Relaxed structures: Sc4IrNiCu2

One point defect at a time was put into Sc4IrNiCu2: Cu vacancy; Sc-on-Cu antisite; Ir vacancy. The perfect cell has 32 atoms. Its lattice was held, and the atoms relaxed.

Sc4IrNiCu2 (R-3m), relaxed in r2SCAN:
{"group": "R-3m", "cell": {"a": 4.535, "c": 22.226}, "sites": [["Cu", "6c", 0, 0, 0.2488], ["Ir", "3b", 0, 0, 0.5], ["Ni", "3a", 0, 0, 0], ["Sc", "6c", 0, 0, 0.1241], ["Sc", "6c", 0, 0, 0.3743]]}

Sc4IrNiCu2 (R-3m), relaxed in PBEsol:
{"group": "R-3m", "cell": {"a": 4.5, "c": 22.046}, "sites": [["Cu", "6c", 0, 0, 0.2484], ["Ir", "3b", 0, 0, 0.5], ["Ni", "3a", 0, 0, 0], ["Sc", "6c", 0, 0, 0.1239], ["Sc", "6c", 0, 0, 0.3741]]}

A neutral Cu vacancy in Sc4IrNiCu2 (R-3m), 32-atom cell, relaxed in r2SCAN:
{"group": "R3m", "cell": {"a": 9.07, "c": 22.226}, "sites": [["Cu", "3a", 0, 0, 0.2477], ["Cu", "9b", 0.0006, 0.5003, 0.2512], ["Cu", "9b", 0.1667, 0.3335, 0.0815], ["Ir", "3a", 0, 0, 0.9998], ["Ir", "9b", 0.0026, 0.5013, 0.9997], ["Ni", "3a", 0, 0, 0.4998], ["Ni", "9b", 0.1697, 0.3395, 0.8353], ["Sc", "3a", 0, 0, 0.1248], ["Sc", "3a", 0, 0, 0.3767], ["Sc", "3a", 0, 0, 0.6278], ["Sc", "3a", 0, 0, 0.8739], ["Sc", "9b", 0.0011, 0.5005, 0.6242], ["Sc", "9b", 0.0051, 0.5025, 0.3763], ["Sc", "9b", 0.1683, 0.3366, 0.2071], ["Sc", "9b", 0.1688, 0.3376, 0.4583]]}

A neutral Cu vacancy in Sc4IrNiCu2 (R-3m), 32-atom cell, relaxed in PBEsol:
{"group": "R3m", "cell": {"a": 9.0, "c": 22.046}, "sites": [["Cu", "3a", 0, 0, 0.2484], ["Cu", "9b", 0.0003, 0.5002, 0.7478], ["Cu", "9b", 0.0008, 0.5004, 0.2516], ["Ir", "3a", 0, 0, 0.9999], ["Ir", "9b", 0.0031, 0.5015, 0.9996], ["Ni", "3a", 0, 0, 0.5001], ["Ni", "9b", 0.1698, 0.3395, 0.8352], ["Sc", "3a", 0, 0, 0.1248], ["Sc", "3a", 0, 0, 0.3768], ["Sc", "3a", 0, 0, 0.6278], ["Sc", "3a", 0, 0, 0.8736], ["Sc", "9b", 0.0011, 0.5006, 0.6239], ["Sc", "9b", 0.0058, 0.5029, 0.3766], ["Sc", "9b", 0.1683, 0.3365, 0.207], ["Sc", "9b", 0.1687, 0.3375, 0.4584]]}

A neutral Sc-on-Cu antisite in Sc4IrNiCu2 (R-3m), 32-atom cell, relaxed in r2SCAN:
{"group": "R3m", "cell": {"a": 9.07, "c": 22.226}, "sites": [["Cu", "3a", 0, 0, 0.2519], ["Cu", "9b", 0.1679, 0.3357, 0.5868], ["Cu", "9b", 0.1692, 0.3384, 0.0834], ["Ir", "3a", 0, 0, 0.9991], ["Ir", "9b", 0.1717, 0.3435, 0.3361], ["Ni", "3a", 0, 0, 0.4956], ["Ni", "9b", 0.0096, 0.5048, 0.4974], ["Sc", "3a", 0, 0, 0.128], ["Sc", "3a", 0, 0, 0.3745], ["Sc", "3a", 0, 0, 0.6137], ["Sc", "3a", 0, 0, 0.74], ["Sc", "3a", 0, 0, 0.8758], ["Sc", "9b", 0.0058, 0.5029, 0.875], ["Sc", "9b", 0.01, 0.505, 0.1286], ["Sc", "9b", 0.1683, 0.3366, 0.9573], ["Sc", "9b", 0.1748, 0.3496, 0.7092]]}

A neutral Sc-on-Cu antisite in Sc4IrNiCu2 (R-3m), 32-atom cell, relaxed in PBEsol:
{"group": "R3m", "cell": {"a": 9.0, "c": 22.046}, "sites": [["Cu", "3a", 0, 0, 0.2516], ["Cu", "9b", 0.1682, 0.3364, 0.5872], ["Cu", "9b", 0.1696, 0.3391, 0.0832], ["Ir", "3a", 0, 0, 0.999], ["Ir", "9b", 0.1716, 0.3432, 0.3363], ["Ni", "3a", 0, 0, 0.4949], ["Ni", "9b", 0.0079, 0.5039, 0.4978], ["Sc", "3a", 0, 0, 0.1281], ["Sc", "3a", 0, 0, 0.3746], ["Sc", "3a", 0, 0, 0.6133], ["Sc", "3a", 0, 0, 0.7388], ["Sc", "3a", 0, 0, 0.8753], ["Sc", "9b", 0.0052, 0.5026, 0.8749], ["Sc", "9b", 0.0086, 0.5043, 0.1287], ["Sc", "9b", 0.1683, 0.3366, 0.9571], ["Sc", "9b", 0.1747, 0.3494, 0.7096]]}

A neutral Ir vacancy in Sc4IrNiCu2 (R-3m), 32-atom cell, relaxed in r2SCAN:
{"group": "R-3m", "cell": {"a": 9.07, "c": 22.226}, "sites": [["Cu", "6c", 0, 0, 0.2513], ["Cu", "18h", 0.0087, 0.5043, 0.2489], ["Ir", "9e", 0, 0.5, 0], ["Ni", "3b", 0, 0, 0.5], ["Ni", "9d", 0, 0.5, 0.5], ["Sc", "6c", 0, 0, 0.1254], ["Sc", "6c", 0, 0, 0.3749], ["Sc", "18h", 0.0023, 0.5012, 0.6244], ["Sc", "18h", 0.003, 0.5015, 0.8745]]}

A neutral Ir vacancy in Sc4IrNiCu2 (R-3m), 32-atom cell, relaxed in PBEsol:
{"group": "R-3m", "cell": {"a": 9.0, "c": 22.046}, "sites": [["Cu", "6c", 0, 0, 0.2482], ["Cu", "18h", 0.0086, 0.5043, 0.7492], ["Ir", "9d", 0, 0.5, 0.5], ["Ni", "3a", 0, 0, 0], ["Ni", "9e", 0, 0.5, 0], ["Sc", "6c", 0, 0, 0.125], ["Sc", "6c", 0, 0, 0.3746], ["Sc", "18h", 0.003, 0.5015, 0.1244], ["Sc", "18h", 0.0032, 0.5016, 0.3744]]}
